Crystal record: Pb3Zn2SeSTe3 (Cm)

Pb3Zn2SeSTe3 was built from Pb3Zn2S2Te3 (Cm; itself made from PbTe by substitution) by replacing 50% of the S by Se in an ordered pattern.

Method
We optimised the atoms and lattice with plane-wave PBEsol in our DFT code, keeping the symmetry. We then ran the hybrid HSE06 (our DFT code) on the result. For comparison we relaxed it with the machine-learned potential MACE-MPA-0.

Computing times, on virtual CPUs of a shared AMD EPYC server
Method | k-points | One run
PBEsol (our DFT code) | 6×6×6 | 2.9 min on 1 CPU
r2SCAN (our DFT code) | 6×6×6 | 54 s on 2 CPUs
TASK (VASP) | 6×6×6 | not given
HSE06 (our DFT code) | 3×3×3 | 67 s on 2 CPUs
DD-r2SCANH (our DFT code) | 3×3×3 | 80 s on 2 CPUs
MACE-MPA-0 | n/a | under 1 s on 1 CPU
One run is the wall time to compute the 10-atom cell from scratch, at fixed geometry with those k-points, plus any analysis of its bands, orbitals and charges, which differs between methods. One run of DD-r2SCANH (our DFT code) leaves out the run for its permittivity.

Spin-orbit coupling is left out of the properties listed below, though the crystal holds Pb and Te. The formation energy's elemental references include the S8 molecule.

Structure
The crystal is monoclinic (Cm). Its primitive cell in POSCAR format:
Pb3Zn2SeSTe3
1.0
0 -4.1525 0
-8.2573 2.0762 0.1489
-2.0437 2.0762 -8.8286
Se S Zn Te Pb
1 1 2 3 3
Direct
0.0232 0.0629 0.9834
0.4229 0.2451 0.6007
0.9787 0.3965 0.5609
0.5038 0.1549 0.8526
0.8692 0.4776 0.2607
0.6281 0.8847 0.3714
0.1737 0.5712 0.7763
0.2187 0.1543 0.283
0.7722 0.8391 0.7053
0.4096 0.7135 0.1056

Properties
Property | Method and value
Band gap (eV) | PBEsol gives 0.42, HSE06 gives 1.01
Formation energy (eV/atom) | PBEsol gives −0.337, MACE-MPA-0 gives −0.402
Volume per atom (Å³) | PBEsol gives 30.40, MACE-MPA-0 gives 33.31
Bulk modulus (GPa) | PBEsol gives 24, MACE-MPA-0 gives 17

In PBEsol the gap is indirect; the valence edge is mainly Te p. TASK in the program VASP disagrees on the band gap, giving 1.43 eV.

Stability
At 0 K, PBEsol finds a vibration that is very soft or unstable, though r2SCAN in our DFT code finds no imaginary vibration at the zone centre.